Relaxed structures: WMo3Se8

One point defect at a time was put into WMo3Se8: Se vacancy (site 4 of 4); W-on-Mo antisite (site 1 of 3); W interstitial. The perfect cell has 24 atoms. Its lattice was held, and the atoms relaxed.

A neutral Se vacancy (site 4 of 4) in WMo3Se8 (Pmm2), 24-atom cell, relaxed in PBE+D3(BJ) (VASP):
23
Lattice="-6.5583 0 0 3.2791 0 5.6799 0 12.7411 0" pbc="T T T"
Se -3.279 1.687 0.942
Se 0 1.687 0.947
Mo -3.279 6.354 0.871
Se 0 11.077 0.948
Mo 0 6.356 0.954
Se -3.279 11.077 0.951
Mo -4.918 0.013 1.894
Mo -1.64 0.013 1.894
Se -4.929 4.684 1.895
Se -1.629 4.684 1.895
Se -4.886 8.011 1.906
Se -1.672 8.011 1.906
Se -1.635 1.687 3.791
Se 1.635 1.687 3.791
W -1.566 6.364 3.814
W 1.566 6.364 3.814
Se -1.642 11.076 3.786
Se 1.642 11.076 3.786
Mo -3.279 0.012 4.734
Mo 0 0.005 4.734
Se -3.279 4.695 4.734
Se -3.279 8.012 4.699
Se 0 8.089 4.738

A neutral W-on-Mo antisite (site 1 of 3) in WMo3Se8 (Pmm2), 24-atom cell, relaxed in PBE+D3(BJ) (VASP):
{"group": "Amm2", "cell": {"a": 12.741, "b": 6.558, "c": 11.36}, "sites": [["Mo", "2a", 0, 0, 0.917], ["Mo", "4d", 0, 0.2494, 0.1664], ["Mo", "4e", 0.5, 0.25, 0.8338], ["Se", "4c", 0.1317, 0, 0.5834], ["Se", "4c", 0.1317, 0, 0.0833], ["Se", "4c", 0.368, 0, 0.4165], ["Se", "4c", 0.368, 0, 0.9165], ["Se", "8f", 0.1317, 0.2497, 0.8332], ["Se", "8f", 0.3682, 0.25, 0.1669], ["W", "2a", 0, 0, 0.4166], ["W", "2b", 0.5, 0, 0.0829], ["W", "2b", 0.5, 0, 0.5829]]}

A neutral W interstitial in WMo3Se8 (Pmm2), 24-atom cell, relaxed in PBE+D3(BJ) (VASP):
25
Lattice="-6.5583 0 0 3.2791 0 5.6799 0 12.7411 0" pbc="T T T"
Se -5.76 1.606 0.497
Se -2.503 1.606 0.497
Se -5.84 11.015 0.452
Se -2.423 11.015 0.452
Mo -4.132 6.325 1.449
Mo -0.853 6.276 1.36
W -4.132 9.508 1.438
Mo -4.132 12.665 1.437
Mo -0.853 12.717 1.532
Se -2.504 4.634 2.378
Se 0.799 4.634 2.378
Se -2.424 7.986 2.425
Se 0.718 7.986 2.425
Se -4.132 1.607 3.318
Se -0.853 1.719 3.33
Se -0.853 10.962 3.331
Se -4.132 11.018 3.406
Mo -2.409 12.718 4.23
Mo 0.704 12.718 4.23
W -2.57 6.273 4.315
W 0.865 6.273 4.315
Se 2.427 4.529 5.232
Se -0.853 4.64 5.24
Se -0.853 7.967 5.151
Se 2.427 8.031 5.229
